Relaxed structures: C7H5NO5

Biaxial strain was applied to C7H5NO5 in the (100) plane. Positive strain is tensile. The atoms and the rest of the lattice relaxed, so that the only stress is the imposed one.

C7H5NO5 (P-1), relaxed in r2SCAN+rVV10 (our DFT code):
{"group": "P-1", "cell": {"a": 5.033, "b": 8.597, "c": 9.17, "alpha": 117.79, "beta": 99.08, "gamma": 96.29}, "sites": [["C", "2i", 0.0638, 0.0964, 0.3018], ["C", "2i", 0.0733, 0.2113, 0.9199], ["C", "2i", 0.0989, 0.9559, 0.153], ["C", "2i", 0.1497, 0.9337, 0.6247], ["C", "2i", 0.248, 0.2732, 0.3831], ["C", "2i", 0.2825, 0.2429, 0.8475], ["C", "2i", 0.3211, 0.1049, 0.7016], ["H", "2i", 0.0516, 0.6966, 0.4387], ["H", "2i", 0.2607, 0.977, 0.0954], ["H", "2i", 0.4118, 0.375, 0.9039], ["H", "2i", 0.4485, 0.5878, 0.6352], ["H", "2i", 0.4811, 0.1277, 0.6432], ["N", "2i", 0.034, 0.3556, 0.074], ["O", "2i", 0.1572, 0.6742, 0.8677], ["O", "2i", 0.1949, 0.5022, 0.142], ["O", "2i", 0.1957, 0.8061, 0.4831], ["O", "2i", 0.2345, 0.3958, 0.5231], ["O", "2i", 0.424, 0.2905, 0.2983]]}

C7H5NO5 (P-1), -1.6% biaxial strain in the (100) plane, relaxed in HSE06+D3 (VASP):
{"group": "P-1", "cell": {"a": 5.179, "b": 8.655, "c": 9.146, "alpha": 62.5, "beta": 75.42, "gamma": 82.34}, "sites": [["C", "2i", 0.0641, 0.2065, 0.6945], ["C", "2i", 0.0758, 0.7091, 0.0824], ["C", "2i", 0.0972, 0.1987, 0.8437], ["C", "2i", 0.1475, 0.692, 0.379], ["C", "2i", 0.2495, 0.1118, 0.6132], ["C", "2i", 0.2845, 0.6078, 0.1542], ["C", "2i", 0.3205, 0.6002, 0.3008], ["H", "2i", 0.0485, 0.7419, 0.567], ["H", "2i", 0.2583, 0.1216, 0.901], ["H", "2i", 0.4164, 0.5344, 0.0964], ["H", "2i", 0.4464, 0.0447, 0.366], ["H", "2i", 0.4808, 0.5209, 0.3582], ["N", "2i", 0.0375, 0.7178, 0.9285], ["O", "2i", 0.152, 0.1956, 0.1295], ["O", "2i", 0.1907, 0.6781, 0.5215], ["O", "2i", 0.1968, 0.6392, 0.8608], ["O", "2i", 0.2366, 0.1278, 0.4731], ["O", "2i", 0.4247, 0.0121, 0.6979]]}

C7H5NO5 (P-1), -1.6% biaxial strain in the (100) plane, relaxed in rVV10 (our DFT code):
{"group": "P-1", "cell": {"a": 5.129, "b": 8.606, "c": 9.122, "alpha": 61.9, "beta": 75.67, "gamma": 83.68}, "sites": [["C", "2i", 0.0615, 0.2059, 0.6966], ["C", "2i", 0.0775, 0.7089, 0.0788], ["C", "2i", 0.0956, 0.1983, 0.8473], ["C", "2i", 0.1518, 0.6917, 0.3783], ["C", "2i", 0.2464, 0.1112, 0.6153], ["C", "2i", 0.2881, 0.6074, 0.1517], ["C", "2i", 0.325, 0.5997, 0.3], ["H", "2i", 0.0537, 0.7402, 0.5696], ["H", "2i", 0.2575, 0.1214, 0.9059], ["H", "2i", 0.42, 0.534, 0.0941], ["H", "2i", 0.4481, 0.0459, 0.3635], ["H", "2i", 0.4858, 0.52, 0.3588], ["N", "2i", 0.0367, 0.7179, 0.9231], ["O", "2i", 0.1558, 0.1939, 0.1367], ["O", "2i", 0.1969, 0.6386, 0.8539], ["O", "2i", 0.1972, 0.6762, 0.5234], ["O", "2i", 0.2333, 0.1278, 0.473], ["O", "2i", 0.4234, 0.0099, 0.7028]]}

C7H5NO5 (P-1), -1.6% biaxial strain in the (100) plane, relaxed in r2SCAN+D3(BJ) (our DFT code):
{"group": "P-1", "cell": {"a": 5.149, "b": 8.529, "c": 9.079, "alpha": 62.2, "beta": 75.75, "gamma": 83.58}, "sites": [["C", "2i", 0.0653, 0.2055, 0.6966], ["C", "2i", 0.0761, 0.7086, 0.0797], ["C", "2i", 0.0974, 0.1985, 0.8472], ["C", "2i", 0.1463, 0.6932, 0.3787], ["C", "2i", 0.2499, 0.1103, 0.6158], ["C", "2i", 0.2845, 0.6075, 0.1532], ["C", "2i", 0.3196, 0.6007, 0.3011], ["H", "2i", 0.0463, 0.7437, 0.567], ["H", "2i", 0.2577, 0.122, 0.9061], ["H", "2i", 0.416, 0.534, 0.0956], ["H", "2i", 0.4494, 0.0456, 0.3636], ["H", "2i", 0.4791, 0.5219, 0.36], ["N", "2i", 0.0394, 0.7165, 0.9241], ["O", "2i", 0.148, 0.1959, 0.1369], ["O", "2i", 0.1894, 0.6798, 0.5222], ["O", "2i", 0.1983, 0.6365, 0.8577], ["O", "2i", 0.2381, 0.1265, 0.4744], ["O", "2i", 0.4239, 0.0097, 0.7027]]}

C7H5NO5 (P-1), -1.6% biaxial strain in the (100) plane, relaxed in r2SCAN+rVV10 (our DFT code):
{"group": "P-1", "cell": {"a": 5.129, "b": 8.459, "c": 9.029, "alpha": 117.83, "beta": 98.54, "gamma": 95.91}, "sites": [["C", "2i", 0.0649, 0.0977, 0.303], ["C", "2i", 0.0761, 0.213, 0.921], ["C", "2i", 0.0975, 0.9533, 0.1519], ["C", "2i", 0.147, 0.9278, 0.6212], ["C", "2i", 0.2497, 0.2739, 0.3838], ["C", "2i", 0.2846, 0.2403, 0.847], ["C", "2i", 0.3201, 0.0983, 0.6986], ["H", "2i", 0.0472, 0.6879, 0.4321], ["H", "2i", 0.2582, 0.9706, 0.0926], ["H", "2i", 0.4158, 0.3718, 0.9042], ["H", "2i", 0.4492, 0.591, 0.6373], ["H", "2i", 0.4797, 0.118, 0.639], ["N", "2i", 0.0392, 0.3614, 0.077], ["O", "2i", 0.1492, 0.6645, 0.8619], ["O", "2i", 0.1905, 0.7968, 0.4772], ["O", "2i", 0.1991, 0.5078, 0.144], ["O", "2i", 0.2381, 0.3997, 0.5259], ["O", "2i", 0.4237, 0.2872, 0.2961]]}

C7H5NO5 (P-1), -0.8% biaxial strain in the (100) plane, relaxed in HSE06+D3 (VASP):
{"group": "P-1", "cell": {"a": 5.132, "b": 8.725, "c": 9.22, "alpha": 62.5, "beta": 75.03, "gamma": 82.18}, "sites": [["C", "2i", 0.0637, 0.2066, 0.6948], ["C", "2i", 0.0748, 0.7095, 0.0833], ["C", "2i", 0.0977, 0.198, 0.843], ["C", "2i", 0.1485, 0.6909, 0.3778], ["C", "2i", 0.249, 0.1118, 0.6134], ["C", "2i", 0.2838, 0.607, 0.1545], ["C", "2i", 0.3209, 0.5986, 0.3], ["H", "2i", 0.0498, 0.741, 0.5642], ["H", "2i", 0.2592, 0.1199, 0.8996], ["H", "2i", 0.4151, 0.5332, 0.0971], ["H", "2i", 0.446, 0.0452, 0.3671], ["H", "2i", 0.4814, 0.5185, 0.3569], ["N", "2i", 0.0358, 0.7191, 0.9303], ["O", "2i", 0.1547, 0.1937, 0.1266], ["O", "2i", 0.1926, 0.6766, 0.5192], ["O", "2i", 0.1954, 0.6406, 0.8626], ["O", "2i", 0.2354, 0.1285, 0.4743], ["O", "2i", 0.425, 0.0116, 0.6968]]}

C7H5NO5 (P-1), -0.8% biaxial strain in the (100) plane, relaxed in rVV10 (our DFT code):
{"group": "P-1", "cell": {"a": 5.082, "b": 8.676, "c": 9.196, "alpha": 61.9, "beta": 75.25, "gamma": 83.54}, "sites": [["C", "2i", 0.0611, 0.206, 0.697], ["C", "2i", 0.0763, 0.7093, 0.0795], ["C", "2i", 0.0962, 0.1976, 0.8467], ["C", "2i", 0.1528, 0.6906, 0.3769], ["C", "2i", 0.2458, 0.1112, 0.6156], ["C", "2i", 0.2872, 0.6066, 0.1518], ["C", "2i", 0.3253, 0.5981, 0.2989], ["H", "2i", 0.0552, 0.7393, 0.5666], ["H", "2i", 0.2585, 0.1197, 0.9045], ["H", "2i", 0.4184, 0.5326, 0.0945], ["H", "2i", 0.4476, 0.0463, 0.3646], ["H", "2i", 0.4861, 0.5175, 0.3572], ["N", "2i", 0.0347, 0.7192, 0.9248], ["O", "2i", 0.1592, 0.1922, 0.1339], ["O", "2i", 0.1953, 0.6402, 0.8553], ["O", "2i", 0.1991, 0.6746, 0.5209], ["O", "2i", 0.2318, 0.1283, 0.4744], ["O", "2i", 0.4239, 0.0096, 0.7016]]}

C7H5NO5 (P-1), -0.8% biaxial strain in the (100) plane, relaxed in r2SCAN+D3(BJ) (our DFT code):
{"group": "P-1", "cell": {"a": 5.102, "b": 8.599, "c": 9.153, "alpha": 62.2, "beta": 75.35, "gamma": 83.44}, "sites": [["C", "2i", 0.0648, 0.2056, 0.697], ["C", "2i", 0.0748, 0.7089, 0.0805], ["C", "2i", 0.0981, 0.1977, 0.8465], ["C", "2i", 0.1475, 0.692, 0.3772], ["C", "2i", 0.2491, 0.1103, 0.616], ["C", "2i", 0.2835, 0.6066, 0.1531], ["C", "2i", 0.32, 0.5991, 0.2999], ["H", "2i", 0.0482, 0.7427, 0.564], ["H", "2i", 0.2589, 0.1203, 0.9045], ["H", "2i", 0.4143, 0.5326, 0.0959], ["H", "2i", 0.4491, 0.046, 0.3647], ["H", "2i", 0.4797, 0.5193, 0.3583], ["N", "2i", 0.037, 0.7178, 0.9258], ["O", "2i", 0.1517, 0.1941, 0.1338], ["O", "2i", 0.1916, 0.6782, 0.5196], ["O", "2i", 0.1963, 0.6382, 0.859], ["O", "2i", 0.2365, 0.127, 0.4756], ["O", "2i", 0.4241, 0.0092, 0.7015]]}

C7H5NO5 (P-1), -0.8% biaxial strain in the (100) plane, relaxed in r2SCAN+rVV10 (our DFT code):
{"group": "P-1", "cell": {"a": 5.079, "b": 8.528, "c": 9.102, "alpha": 117.83, "beta": 98.81, "gamma": 96.05}, "sites": [["C", "2i", 0.0643, 0.0972, 0.3025], ["C", "2i", 0.0746, 0.212, 0.9203], ["C", "2i", 0.0982, 0.9547, 0.1525], ["C", "2i", 0.1483, 0.9306, 0.6228], ["C", "2i", 0.2487, 0.2737, 0.3835], ["C", "2i", 0.2835, 0.2414, 0.847], ["C", "2i", 0.3205, 0.1014, 0.6998], ["H", "2i", 0.0494, 0.692, 0.4352], ["H", "2i", 0.2594, 0.9738, 0.0941], ["H", "2i", 0.4137, 0.3732, 0.9038], ["H", "2i", 0.449, 0.5894, 0.6363], ["H", "2i", 0.4803, 0.1226, 0.6408], ["N", "2i", 0.0365, 0.3584, 0.0753], ["O", "2i", 0.1535, 0.6694, 0.8651], ["O", "2i", 0.1931, 0.8012, 0.4799], ["O", "2i", 0.1968, 0.5049, 0.1429], ["O", "2i", 0.2362, 0.3979, 0.5246], ["O", "2i", 0.4236, 0.2889, 0.2972]]}

C7H5NO5 (P-1), +0.8% biaxial strain in the (100) plane, relaxed in HSE06+D3 (VASP):
{"group": "P-1", "cell": {"a": 5.049, "b": 8.866, "c": 9.354, "alpha": 112.68, "beta": 105.48, "gamma": 98.2}, "sites": [["C", "2i", 0.0599, 0.1965, 0.1582], ["C", "2i", 0.1377, 0.1118, 0.3858], ["C", "2i", 0.1586, 0.2896, 0.0849], ["C", "2i", 0.2413, 0.2065, 0.3043], ["C", "2i", 0.3801, 0.5963, 0.702], ["C", "2i", 0.4378, 0.3941, 0.1547], ["C", "2i", 0.4746, 0.6893, 0.625], ["H", "2i", 0.1575, 0.883, 0.897], ["H", "2i", 0.1634, 0.5148, 0.6461], ["H", "2i", 0.1861, 0.0456, 0.6306], ["H", "2i", 0.3893, 0.7398, 0.4417], ["H", "2i", 0.4885, 0.5314, 0.9021], ["N", "2i", 0.0325, 0.7216, 0.0662], ["O", "2i", 0.0602, 0.3569, 0.8661], ["O", "2i", 0.1212, 0.9887, 0.6946], ["O", "2i", 0.2798, 0.81, 0.1216], ["O", "2i", 0.29, 0.6743, 0.4859], ["O", "2i", 0.2901, 0.1289, 0.5226]]}

C7H5NO5 (P-1), +0.8% biaxial strain in the (100) plane, relaxed in rVV10 (our DFT code):
{"group": "P-1", "cell": {"a": 4.993, "b": 8.815, "c": 9.334, "alpha": 114.1, "beta": 105.39, "gamma": 96.78}, "sites": [["C", "2i", 0.0576, 0.1961, 0.1544], ["C", "2i", 0.1389, 0.1111, 0.3836], ["C", "2i", 0.1561, 0.2898, 0.0811], ["C", "2i", 0.2418, 0.2058, 0.302], ["C", "2i", 0.3771, 0.5956, 0.703], ["C", "2i", 0.4382, 0.3947, 0.1521], ["C", "2i", 0.4712, 0.6889, 0.6258], ["H", "2i", 0.1587, 0.5136, 0.6457], ["H", "2i", 0.1617, 0.8835, 0.9021], ["H", "2i", 0.187, 0.0466, 0.633], ["H", "2i", 0.3819, 0.7384, 0.4396], ["H", "2i", 0.4884, 0.5306, 0.9046], ["N", "2i", 0.0394, 0.7216, 0.0718], ["O", "2i", 0.0527, 0.3572, 0.8587], ["O", "2i", 0.1246, 0.9907, 0.6992], ["O", "2i", 0.2819, 0.6724, 0.4842], ["O", "2i", 0.2919, 0.8111, 0.1286], ["O", "2i", 0.2937, 0.1287, 0.5226]]}

C7H5NO5 (P-1), +0.8% biaxial strain in the (100) plane, relaxed in r2SCAN+D3(BJ) (our DFT code):
{"group": "P-1", "cell": {"a": 5.013, "b": 8.737, "c": 9.3, "alpha": 62.2, "beta": 74.46, "gamma": 83.1}, "sites": [["C", "2i", 0.0639, 0.2054, 0.6981], ["C", "2i", 0.073, 0.7097, 0.0819], ["C", "2i", 0.099, 0.1963, 0.8454], ["C", "2i", 0.1496, 0.6903, 0.3741], ["C", "2i", 0.2479, 0.1102, 0.6168], ["C", "2i", 0.2822, 0.6053, 0.153], ["C", "2i", 0.3209, 0.5965, 0.2974], ["H", "2i", 0.0514, 0.7415, 0.5578], ["H", "2i", 0.2606, 0.1171, 0.9019], ["H", "2i", 0.4117, 0.5304, 0.0964], ["H", "2i", 0.448, 0.0467, 0.3669], ["H", "2i", 0.4809, 0.5152, 0.3547], ["N", "2i", 0.0336, 0.7202, 0.9292], ["O", "2i", 0.1572, 0.1909, 0.1282], ["O", "2i", 0.1938, 0.6409, 0.8621], ["O", "2i", 0.1956, 0.6758, 0.5142], ["O", "2i", 0.2335, 0.1277, 0.4786], ["O", "2i", 0.4251, 0.0086, 0.6993]]}

C7H5NO5 (P-1), +0.8% biaxial strain in the (100) plane, relaxed in r2SCAN+rVV10 (our DFT code):
{"group": "P-1", "cell": {"a": 4.987, "b": 8.665, "c": 9.249, "alpha": 117.83, "beta": 99.35, "gamma": 96.42}, "sites": [["C", "2i", 0.0633, 0.0959, 0.3012], ["C", "2i", 0.0723, 0.2102, 0.9193], ["C", "2i", 0.0994, 0.9571, 0.1535], ["C", "2i", 0.1508, 0.9361, 0.6263], ["C", "2i", 0.2473, 0.2729, 0.3827], ["C", "2i", 0.2818, 0.2436, 0.8477], ["C", "2i", 0.3216, 0.1073, 0.7029], ["H", "2i", 0.0532, 0.7003, 0.4417], ["H", "2i", 0.2615, 0.9798, 0.0966], ["H", "2i", 0.4106, 0.3757, 0.9039], ["H", "2i", 0.448, 0.5864, 0.634], ["H", "2i", 0.4818, 0.1314, 0.6451], ["N", "2i", 0.0322, 0.3529, 0.0724], ["O", "2i", 0.1601, 0.6784, 0.8705], ["O", "2i", 0.1934, 0.4995, 0.1404], ["O", "2i", 0.1978, 0.81, 0.4858], ["O", "2i", 0.233, 0.394, 0.5217], ["O", "2i", 0.4245, 0.2919, 0.2995]]}

C7H5NO5 (P-1), +1.6% biaxial strain in the (100) plane, relaxed in HSE06+D3 (VASP) (doubtful: two programs disagree under rVV10):
{"group": "P-1", "cell": {"a": 5.001, "b": 8.937, "c": 9.368, "alpha": 112.81, "beta": 104.58, "gamma": 98.4}, "sites": [["C", "2i", 0.0594, 0.1957, 0.1586], ["C", "2i", 0.1374, 0.1118, 0.3854], ["C", "2i", 0.1578, 0.289, 0.0854], ["C", "2i", 0.2408, 0.2065, 0.3037], ["C", "2i", 0.3813, 0.5948, 0.7033], ["C", "2i", 0.4366, 0.3947, 0.1544], ["C", "2i", 0.4754, 0.6882, 0.6266], ["H", "2i", 0.1578, 0.8849, 0.8959], ["H", "2i", 0.1648, 0.5125, 0.6479], ["H", "2i", 0.1861, 0.0458, 0.6293], ["H", "2i", 0.3909, 0.7389, 0.4448], ["H", "2i", 0.4903, 0.5306, 0.9022], ["N", "2i", 0.0331, 0.7231, 0.0648], ["O", "2i", 0.06, 0.3553, 0.8675], ["O", "2i", 0.1214, 0.9889, 0.6933], ["O", "2i", 0.2804, 0.8124, 0.1192], ["O", "2i", 0.29, 0.1292, 0.5211], ["O", "2i", 0.2909, 0.6727, 0.4886]]}

C7H5NO5 (P-1), +1.6% biaxial strain in the (100) plane, relaxed in rVV10 (our DFT code) (doubtful: two programs disagree under rVV10):
{"group": "P-1", "cell": {"a": 4.946, "b": 8.885, "c": 9.339, "alpha": 114.2, "beta": 104.39, "gamma": 97.07}, "sites": [["C", "2i", 0.0565, 0.1952, 0.1542], ["C", "2i", 0.1385, 0.111, 0.3827], ["C", "2i", 0.1543, 0.2894, 0.0809], ["C", "2i", 0.2408, 0.2057, 0.3007], ["C", "2i", 0.3793, 0.5938, 0.7053], ["C", "2i", 0.4356, 0.3958, 0.1511], ["C", "2i", 0.4726, 0.6879, 0.6285], ["H", "2i", 0.1615, 0.5107, 0.6485], ["H", "2i", 0.1624, 0.8855, 0.9014], ["H", "2i", 0.1868, 0.0469, 0.6319], ["H", "2i", 0.3838, 0.7379, 0.444], ["H", "2i", 0.4919, 0.5287, 0.9051], ["N", "2i", 0.041, 0.7228, 0.0709], ["O", "2i", 0.0515, 0.3559, 0.8593], ["O", "2i", 0.1247, 0.9912, 0.6983], ["O", "2i", 0.2831, 0.6711, 0.4882], ["O", "2i", 0.2935, 0.1289, 0.5204], ["O", "2i", 0.2936, 0.8129, 0.1265]]}

C7H5NO5 (P-1), +1.6% biaxial strain in the (100) plane, relaxed in r2SCAN+D3(BJ) (our DFT code) (doubtful: two programs disagree under rVV10):
{"group": "P-1", "cell": {"a": 4.967, "b": 8.807, "c": 9.317, "alpha": 113.76, "beta": 104.78, "gamma": 97.15}, "sites": [["C", "2i", 0.0552, 0.1954, 0.1548], ["C", "2i", 0.1354, 0.1103, 0.3827], ["C", "2i", 0.1539, 0.2897, 0.0821], ["C", "2i", 0.2376, 0.2054, 0.3011], ["C", "2i", 0.3831, 0.595, 0.7044], ["C", "2i", 0.4336, 0.3955, 0.1523], ["C", "2i", 0.4771, 0.6893, 0.6279], ["H", "2i", 0.1625, 0.8847, 0.9008], ["H", "2i", 0.1663, 0.5128, 0.6478], ["H", "2i", 0.1847, 0.0469, 0.6318], ["H", "2i", 0.3924, 0.7406, 0.4458], ["H", "2i", 0.4941, 0.5293, 0.904], ["N", "2i", 0.0379, 0.7217, 0.0696], ["O", "2i", 0.0554, 0.3574, 0.863], ["O", "2i", 0.1241, 0.9916, 0.6981], ["O", "2i", 0.286, 0.8112, 0.1259], ["O", "2i", 0.2881, 0.1281, 0.5198], ["O", "2i", 0.2911, 0.6743, 0.4891]]}

C7H5NO5 (P-1), +1.6% biaxial strain in the (100) plane, relaxed in r2SCAN+rVV10 (our DFT code):
{"group": "P-1", "cell": {"a": 4.944, "b": 8.734, "c": 9.289, "alpha": 114.23, "beta": 104.86, "gamma": 96.62}, "sites": [["C", "2i", 0.0542, 0.1955, 0.1539], ["C", "2i", 0.1354, 0.1098, 0.3823], ["C", "2i", 0.1531, 0.2902, 0.0813], ["C", "2i", 0.2378, 0.2052, 0.3006], ["C", "2i", 0.3821, 0.5945, 0.7042], ["C", "2i", 0.4336, 0.3963, 0.1521], ["C", "2i", 0.476, 0.6894, 0.6279], ["H", "2i", 0.1644, 0.8848, 0.9022], ["H", "2i", 0.1645, 0.5119, 0.6469], ["H", "2i", 0.1856, 0.0477, 0.6328], ["H", "2i", 0.3902, 0.7409, 0.4449], ["H", "2i", 0.4942, 0.5277, 0.904], ["N", "2i", 0.0396, 0.7209, 0.0709], ["O", "2i", 0.054, 0.3576, 0.861], ["O", "2i", 0.1247, 0.9925, 0.6993], ["O", "2i", 0.2887, 0.1278, 0.5201], ["O", "2i", 0.289, 0.6746, 0.4885], ["O", "2i", 0.2891, 0.8099, 0.1271]]}

C7H5NO5 (P-1), +1.6% biaxial strain in the (100) plane, other dimensions held, relaxed in HSE06+D3 (VASP):
{"group": "P-1", "cell": {"a": 5.099, "b": 8.937, "c": 9.444, "alpha": 62.49, "beta": 74.36, "gamma": 81.89}, "sites": [["C", "2i", 0.0647, 0.2061, 0.6935], ["C", "2i", 0.0738, 0.7114, 0.0888], ["C", "2i", 0.098, 0.1966, 0.8388], ["C", "2i", 0.1465, 0.691, 0.3773], ["C", "2i", 0.249, 0.1121, 0.6132], ["C", "2i", 0.2817, 0.6086, 0.1584], ["C", "2i", 0.3181, 0.5992, 0.3011], ["H", "2i", 0.0483, 0.7413, 0.5588], ["H", "2i", 0.2586, 0.1182, 0.8943], ["H", "2i", 0.4124, 0.5357, 0.1016], ["H", "2i", 0.4469, 0.0437, 0.3696], ["H", "2i", 0.4776, 0.5191, 0.357], ["N", "2i", 0.0359, 0.7219, 0.9384], ["O", "2i", 0.1535, 0.1905, 0.1176], ["O", "2i", 0.1905, 0.6761, 0.5157], ["O", "2i", 0.1954, 0.6436, 0.8725], ["O", "2i", 0.2342, 0.1281, 0.4776], ["O", "2i", 0.4263, 0.0129, 0.6933]]}

C7H5NO5 (P-1), +1.6% biaxial strain in the (100) plane, other dimensions held, relaxed in rVV10 (our DFT code):
{"group": "P-1", "cell": {"a": 5.037, "b": 8.886, "c": 9.417, "alpha": 114.06, "beta": 105.5, "gamma": 96.81}, "sites": [["C", "2i", 0.0601, 0.1962, 0.1567], ["C", "2i", 0.1388, 0.1116, 0.3843], ["C", "2i", 0.1591, 0.2888, 0.0841], ["C", "2i", 0.2417, 0.2057, 0.3035], ["C", "2i", 0.3783, 0.5979, 0.7011], ["C", "2i", 0.4395, 0.3925, 0.1548], ["C", "2i", 0.4731, 0.6901, 0.6245], ["H", "2i", 0.1579, 0.8825, 0.8998], ["H", "2i", 0.1612, 0.517, 0.6439], ["H", "2i", 0.1842, 0.045, 0.6329], ["H", "2i", 0.3856, 0.7394, 0.44], ["H", "2i", 0.4869, 0.5342, 0.9019], ["N", "2i", 0.0338, 0.7221, 0.0681], ["O", "2i", 0.059, 0.3569, 0.8642], ["O", "2i", 0.1232, 0.9895, 0.6982], ["O", "2i", 0.2843, 0.8114, 0.1257], ["O", "2i", 0.2856, 0.6736, 0.4837], ["O", "2i", 0.2916, 0.1285, 0.5221]]}

C7H5NO5 (P-1), +1.6% biaxial strain in the (100) plane, other dimensions held, relaxed in r2SCAN+D3(BJ) (our DFT code):
{"group": "P-1", "cell": {"a": 5.058, "b": 8.808, "c": 9.375, "alpha": 62.2, "beta": 74.63, "gamma": 83.15}, "sites": [["C", "2i", 0.0654, 0.2051, 0.6962], ["C", "2i", 0.0735, 0.7109, 0.0854], ["C", "2i", 0.0985, 0.1963, 0.8427], ["C", "2i", 0.1462, 0.6919, 0.3762], ["C", "2i", 0.2487, 0.1106, 0.6159], ["C", "2i", 0.2814, 0.608, 0.1564], ["C", "2i", 0.3178, 0.5994, 0.3002], ["H", "2i", 0.0473, 0.7428, 0.558], ["H", "2i", 0.2586, 0.1182, 0.8994], ["H", "2i", 0.4115, 0.5348, 0.0998], ["H", "2i", 0.4504, 0.0449, 0.367], ["H", "2i", 0.4767, 0.5194, 0.3574], ["N", "2i", 0.0362, 0.7209, 0.9334], ["O", "2i", 0.1518, 0.1905, 0.1248], ["O", "2i", 0.1906, 0.6774, 0.5155], ["O", "2i", 0.1951, 0.6415, 0.8682], ["O", "2i", 0.235, 0.1271, 0.479], ["O", "2i", 0.4248, 0.0101, 0.6981]]}

C7H5NO5 (P-1), +1.6% biaxial strain in the (100) plane, other dimensions held, relaxed in r2SCAN+rVV10 (our DFT code):
{"group": "P-1", "cell": {"a": 5.037, "b": 8.735, "c": 9.322, "alpha": 117.83, "beta": 99.21, "gamma": 96.35}, "sites": [["C", "2i", 0.0648, 0.0983, 0.3033], ["C", "2i", 0.0732, 0.2052, 0.9156], ["C", "2i", 0.0986, 0.9599, 0.1563], ["C", "2i", 0.1473, 0.9322, 0.6239], ["C", "2i", 0.2482, 0.2734, 0.3838], ["C", "2i", 0.2814, 0.237, 0.8442], ["C", "2i", 0.3185, 0.1011, 0.6999], ["H", "2i", 0.0488, 0.6985, 0.4411], ["H", "2i", 0.2591, 0.9812, 0.0992], ["H", "2i", 0.4112, 0.3674, 0.9007], ["H", "2i", 0.4506, 0.5882, 0.6338], ["H", "2i", 0.4777, 0.1239, 0.6423], ["N", "2i", 0.0352, 0.3478, 0.068], ["O", "2i", 0.154, 0.6821, 0.8738], ["O", "2i", 0.1923, 0.8067, 0.4841], ["O", "2i", 0.195, 0.4926, 0.1341], ["O", "2i", 0.2346, 0.3942, 0.5215], ["O", "2i", 0.4242, 0.2914, 0.3008]]}
